Relaxed structures: La3ZnIn2

Biaxial strain was applied to La3ZnIn2 in the (001) plane. Positive strain is tensile. The atoms and the rest of the lattice relaxed, so that the only stress is the imposed one.

La3ZnIn2 (P4/mmm), relaxed in LDA (VASP):
{"group": "P4/mmm", "cell": {"a": 3.708, "c": 11.793}, "sites": [["In", "2h", 0.5, 0.5, 0.178], ["La", "1a", 0, 0, 0], ["La", "2g", 0, 0, 0.3528], ["Zn", "1d", 0.5, 0.5, 0.5]]}

La3ZnIn2 (P4/mmm), relaxed in r2SCAN+SOC (our DFT code):
{"group": "P4/mmm", "cell": {"a": 3.834, "c": 12.019}, "sites": [["In", "2h", 0.5, 0.5, 0.1774], ["La", "1a", 0, 0, 0], ["La", "2g", 0, 0, 0.3513], ["Zn", "1d", 0.5, 0.5, 0.5]]}

La3ZnIn2 (P4/mmm), relaxed in WC (SIESTA):
{"group": "P4/mmm", "cell": {"a": 3.771, "c": 11.918}, "sites": [["In", "2h", 0.5, 0.5, 0.178], ["La", "1a", 0, 0, 0], ["La", "2g", 0, 0, 0.3528], ["Zn", "1d", 0.5, 0.5, 0.5]]}

La3ZnIn2 (P4/mmm), +0.75% biaxial strain in the (001) plane, relaxed in r2SCAN (our DFT code):
{"group": "P4/mmm", "cell": {"a": 3.863, "c": 11.916}, "sites": [["In", "2h", 0.5, 0.5, 0.1776], ["La", "1a", 0, 0, 0], ["La", "2g", 0, 0, 0.3514], ["Zn", "1d", 0.5, 0.5, 0.5]]}

La3ZnIn2 (P4/mmm), +0.75% biaxial strain in the (001) plane, relaxed in PBEsol (our DFT code):
{"group": "P4/mmm", "cell": {"a": 3.783, "c": 11.78}, "sites": [["In", "2h", 0.5, 0.5, 0.1777], ["La", "1a", 0, 0, 0], ["La", "2g", 0, 0, 0.352], ["Zn", "1d", 0.5, 0.5, 0.5]]}

La3ZnIn2 (P4/mmm), +0.75% biaxial strain in the (001) plane, relaxed in LDA (VASP):
{"group": "P4/mmm", "cell": {"a": 3.737, "c": 11.662}, "sites": [["In", "2h", 0.5, 0.5, 0.1783], ["La", "1a", 0, 0, 0], ["La", "2g", 0, 0, 0.353], ["Zn", "1d", 0.5, 0.5, 0.5]]}

La3ZnIn2 (P4/mmm), +0.75% biaxial strain in the (001) plane, relaxed in r2SCAN+SOC (our DFT code):
{"group": "P4/mmm", "cell": {"a": 3.862, "c": 11.912}, "sites": [["In", "2h", 0.5, 0.5, 0.1776], ["La", "1a", 0, 0, 0], ["La", "2g", 0, 0, 0.3513], ["Zn", "1d", 0.5, 0.5, 0.5]]}

La3ZnIn2 (P4/mmm), +0.75% biaxial strain in the (001) plane, relaxed in HSE06 (our DFT code):
{"group": "P4/mmm", "cell": {"a": 3.876, "c": 11.928}, "sites": [["In", "2h", 0.5, 0.5, 0.1773], ["La", "1a", 0, 0, 0], ["La", "2g", 0, 0, 0.3498], ["Zn", "1d", 0.5, 0.5, 0.5]]}

La3ZnIn2 (P4/mmm), +1.5% biaxial strain in the (001) plane, relaxed in r2SCAN (our DFT code):
{"group": "P4/mmm", "cell": {"a": 3.891, "c": 11.81}, "sites": [["In", "2h", 0.5, 0.5, 0.1777], ["La", "1a", 0, 0, 0], ["La", "2g", 0, 0, 0.3512], ["Zn", "1d", 0.5, 0.5, 0.5]]}

La3ZnIn2 (P4/mmm), +1.5% biaxial strain in the (001) plane, relaxed in PBEsol (our DFT code):
{"group": "P4/mmm", "cell": {"a": 3.811, "c": 11.663}, "sites": [["In", "2h", 0.5, 0.5, 0.1779], ["La", "1a", 0, 0, 0], ["La", "2g", 0, 0, 0.352], ["Zn", "1d", 0.5, 0.5, 0.5]]}

La3ZnIn2 (P4/mmm), +1.5% biaxial strain in the (001) plane, relaxed in LDA (VASP):
{"group": "P4/mmm", "cell": {"a": 3.765, "c": 11.541}, "sites": [["In", "2h", 0.5, 0.5, 0.1785], ["La", "1a", 0, 0, 0], ["La", "2g", 0, 0, 0.3531], ["Zn", "1d", 0.5, 0.5, 0.5]]}

La3ZnIn2 (P4/mmm), +1.5% biaxial strain in the (001) plane, relaxed in r2SCAN+SOC (our DFT code):
{"group": "P4/mmm", "cell": {"a": 3.891, "c": 11.806}, "sites": [["In", "2h", 0.5, 0.5, 0.1776], ["La", "1a", 0, 0, 0], ["La", "2g", 0, 0, 0.3511], ["Zn", "1d", 0.5, 0.5, 0.5]]}

La3ZnIn2 (P4/mmm), +1.5% biaxial strain in the (001) plane, relaxed in HSE06 (our DFT code):
{"group": "P4/mmm", "cell": {"a": 3.905, "c": 11.827}, "sites": [["In", "2h", 0.5, 0.5, 0.1774], ["La", "1a", 0, 0, 0], ["La", "2g", 0, 0, 0.3493], ["Zn", "1d", 0.5, 0.5, 0.5]]}

La3ZnIn2 (P4/mmm), +2.25% biaxial strain in the (001) plane, relaxed in r2SCAN (our DFT code):
{"group": "P4/mmm", "cell": {"a": 3.92, "c": 11.705}, "sites": [["In", "2h", 0.5, 0.5, 0.1777], ["La", "1a", 0, 0, 0], ["La", "2g", 0, 0, 0.351], ["Zn", "1d", 0.5, 0.5, 0.5]]}

La3ZnIn2 (P4/mmm), +2.25% biaxial strain in the (001) plane, relaxed in PBEsol (our DFT code):
{"group": "P4/mmm", "cell": {"a": 3.839, "c": 11.55}, "sites": [["In", "2h", 0.5, 0.5, 0.1779], ["La", "1a", 0, 0, 0], ["La", "2g", 0, 0, 0.3518], ["Zn", "1d", 0.5, 0.5, 0.5]]}

La3ZnIn2 (P4/mmm), +2.25% biaxial strain in the (001) plane, relaxed in LDA (VASP):
{"group": "P4/mmm", "cell": {"a": 3.793, "c": 11.424}, "sites": [["In", "2h", 0.5, 0.5, 0.1786], ["La", "1a", 0, 0, 0], ["La", "2g", 0, 0, 0.3531], ["Zn", "1d", 0.5, 0.5, 0.5]]}

La3ZnIn2 (P4/mmm), +2.25% biaxial strain in the (001) plane, relaxed in r2SCAN+SOC (our DFT code):
{"group": "P4/mmm", "cell": {"a": 3.92, "c": 11.7}, "sites": [["In", "2h", 0.5, 0.5, 0.1776], ["La", "1a", 0, 0, 0], ["La", "2g", 0, 0, 0.3508], ["Zn", "1d", 0.5, 0.5, 0.5]]}

La3ZnIn2 (P4/mmm), +2.25% biaxial strain in the (001) plane, relaxed in HSE06 (our DFT code):
{"group": "P4/mmm", "cell": {"a": 3.934, "c": 11.722}, "sites": [["In", "2h", 0.5, 0.5, 0.1773], ["La", "1a", 0, 0, 0], ["La", "2g", 0, 0, 0.3487], ["Zn", "1d", 0.5, 0.5, 0.5]]}

La3ZnIn2 (P4/mmm), +2.25% biaxial strain in the (001) plane, relaxed in WC (SIESTA):
{"group": "P4/mmm", "cell": {"a": 3.857, "c": 11.582}, "sites": [["In", "2h", 0.5, 0.5, 0.1782], ["La", "1a", 0, 0, 0], ["La", "2g", 0, 0, 0.352], ["Zn", "1d", 0.5, 0.5, 0.5]]}

La3ZnIn2 (P4/mmm), +2.25% biaxial strain in the (001) plane, other dimensions held, relaxed in r2SCAN (our DFT code):
{"group": "P4/mmm", "cell": {"a": 3.92, "c": 12.025}, "sites": [["In", "2h", 0.5, 0.5, 0.1774], ["La", "1a", 0, 0, 0], ["La", "2g", 0, 0, 0.3503], ["Zn", "1d", 0.5, 0.5, 0.5]]}

La3ZnIn2 (P4/mmm), +2.25% biaxial strain in the (001) plane, other dimensions held, relaxed in PBEsol (our DFT code):
{"group": "P4/mmm", "cell": {"a": 3.839, "c": 11.902}, "sites": [["In", "2h", 0.5, 0.5, 0.1775], ["La", "1a", 0, 0, 0], ["La", "2g", 0, 0, 0.3512], ["Zn", "1d", 0.5, 0.5, 0.5]]}

La3ZnIn2 (P4/mmm), +2.25% biaxial strain in the (001) plane, other dimensions held, relaxed in LDA (VASP):
{"group": "P4/mmm", "cell": {"a": 3.793, "c": 11.785}, "sites": [["In", "2h", 0.5, 0.5, 0.1781], ["La", "1a", 0, 0, 0], ["La", "2g", 0, 0, 0.3523], ["Zn", "1d", 0.5, 0.5, 0.5]]}

La3ZnIn2 (P4/mmm), +2.25% biaxial strain in the (001) plane, other dimensions held, relaxed in r2SCAN+SOC (our DFT code):
{"group": "P4/mmm", "cell": {"a": 3.92, "c": 12.02}, "sites": [["In", "2h", 0.5, 0.5, 0.1773], ["La", "1a", 0, 0, 0], ["La", "2g", 0, 0, 0.3502], ["Zn", "1d", 0.5, 0.5, 0.5]]}

La3ZnIn2 (P4/mmm), +2.25% biaxial strain in the (001) plane, other dimensions held, relaxed in HSE06 (our DFT code):
{"group": "P4/mmm", "cell": {"a": 3.934, "c": 12.029}, "sites": [["In", "2h", 0.5, 0.5, 0.1772], ["La", "1a", 0, 0, 0], ["La", "2g", 0, 0, 0.3488], ["Zn", "1d", 0.5, 0.5, 0.5]]}
